Relaxed structures: CaCuO2

In CaCuO2, every O atom was replaced by S or Se. Each began in the structure of CaCuO2, and the atoms and the lattice relaxed within its symmetry.

CaCuO2 (P4/mmm), relaxed in revPBE (Quantum ESPRESSO):
{"group": "P4/mmm", "cell": {"a": 3.903, "c": 3.235}, "sites": [["Ca", "1d", 0.5, 0.5, 0.5], ["Cu", "1a", 0, 0, 0], ["O", "2f", 0, 0.5, 0]]}

CaCuS2 (P4/mmm), relaxed in revPBE (Quantum ESPRESSO):
{"group": "P4/mmm", "cell": {"a": 4.651, "c": 3.826}, "sites": [["Ca", "1d", 0.5, 0.5, 0.5], ["Cu", "1a", 0, 0, 0], ["S", "2f", 0, 0.5, 0]]}

CaCuS2 (P4/mmm), relaxed in LDA (SIESTA):
{"group": "P4/mmm", "cell": {"a": 4.547, "c": 3.622}, "sites": [["Ca", "1d", 0.5, 0.5, 0.5], ["Cu", "1a", 0, 0, 0], ["S", "2f", 0, 0.5, 0]]}

CaCuSe2 (P4/mmm), unstable to distortion according to a learned potential, relaxed in revPBE (Quantum ESPRESSO):
{"group": "P4/mmm", "cell": {"a": 4.905, "c": 4.003}, "sites": [["Ca", "1d", 0.5, 0.5, 0.5], ["Cu", "1a", 0, 0, 0], ["Se", "2f", 0, 0.5, 0]]}

CaCuSe2 (P4/mmm), unstable to distortion according to a learned potential, relaxed in LDA (SIESTA):
{"group": "P4/mmm", "cell": {"a": 4.806, "c": 3.741}, "sites": [["Ca", "1d", 0.5, 0.5, 0.5], ["Cu", "1a", 0, 0, 0], ["Se", "2f", 0, 0.5, 0]]}
